Relaxed structures: BiSbTe3

Hydrostatic pressure was applied to BiSbTe3. The atoms and the lattice relaxed at each pressure.

BiSbTe3 (R3m), unstable to distortion according to a learned potential, relaxed in PBEsol (VASP):
{"group": "R3m", "cell": {"a": 4.418, "c": 27.75}, "sites": [["Bi", "3a", 0, 0, 0.8023], ["Sb", "3a", 0, 0, 0.405], ["Te", "3a", 0, 0, 0.0056], ["Te", "3a", 0, 0, 0.2052], ["Te", "3a", 0, 0, 0.607]]}

BiSbTe3 (R3m), unstable to distortion according to a learned potential, relaxed in rev-vdW-DF2 (CP2K):
{"group": "R3m", "cell": {"a": 4.484, "c": 29.066}, "sites": [["Bi", "3a", 0, 0, 0.8002], ["Sb", "3a", 0, 0, 0.4077], ["Te", "3a", 0, 0, 0.0023], ["Te", "3a", 0, 0, 0.2084], ["Te", "3a", 0, 0, 0.6064]]}

BiSbTe3 (R3m), at 2 GPa, relaxed in PBEsol (VASP):
{"group": "R3m", "cell": {"a": 4.364, "c": 27.524}, "sites": [["Bi", "3a", 0, 0, 0.8025], ["Sb", "3a", 0, 0, 0.4047], ["Te", "3a", 0, 0, 0.0057], ["Te", "3a", 0, 0, 0.2051], ["Te", "3a", 0, 0, 0.607]]}

BiSbTe3 (R3m), at 2 GPa, relaxed in rev-vdW-DF2 (CP2K):
{"group": "R3m", "cell": {"a": 4.473, "c": 27.951}, "sites": [["Bi", "3a", 0, 0, 0.8024], ["Sb", "3a", 0, 0, 0.4054], ["Te", "3a", 0, 0, 0.0049], ["Te", "3a", 0, 0, 0.2056], ["Te", "3a", 0, 0, 0.6068]]}

BiSbTe3 (R3m), at 4 GPa, relaxed in PBEsol (VASP):
{"group": "R3m", "cell": {"a": 4.291, "c": 27.659}, "sites": [["Bi", "3a", 0, 0, 0.8025], ["Sb", "3a", 0, 0, 0.4047], ["Te", "3a", 0, 0, 0.0057], ["Te", "3a", 0, 0, 0.2052], ["Te", "3a", 0, 0, 0.6069]]}

BiSbTe3 (R3m), at 4 GPa, relaxed in rev-vdW-DF2 (CP2K):
{"group": "R3m", "cell": {"a": 4.425, "c": 27.659}, "sites": [["Bi", "3a", 0, 0, 0.1975], ["Sb", "3a", 0, 0, 0.5949], ["Te", "3a", 0, 0, 0.3933], ["Te", "3a", 0, 0, 0.7945], ["Te", "3a", 0, 0, 0.9948]]}

BiSbTe3 (R3m), at 6 GPa, relaxed in PBEsol (VASP):
{"group": "R3m", "cell": {"a": 4.224, "c": 27.805}, "sites": [["Bi", "3a", 0, 0, 0.1975], ["Sb", "3a", 0, 0, 0.5953], ["Te", "3a", 0, 0, 0.3931], ["Te", "3a", 0, 0, 0.7948], ["Te", "3a", 0, 0, 0.9943]]}

BiSbTe3 (R3m), at 6 GPa, relaxed in rev-vdW-DF2 (CP2K):
{"group": "R3m", "cell": {"a": 4.382, "c": 27.423}, "sites": [["Bi", "3a", 0, 0, 0.8026], ["Sb", "3a", 0, 0, 0.405], ["Te", "3a", 0, 0, 0.0053], ["Te", "3a", 0, 0, 0.2054], ["Te", "3a", 0, 0, 0.6067]]}

BiSbTe3 (R3m), at 8 GPa, relaxed in PBEsol (VASP):
{"group": "R3m", "cell": {"a": 3.977, "c": 30.037}, "sites": [["Bi", "3a", 0, 0, 0.8039], ["Sb", "3a", 0, 0, 0.4035], ["Te", "3a", 0, 0, 0.0065], ["Te", "3a", 0, 0, 0.2046], ["Te", "3a", 0, 0, 0.6065]]}
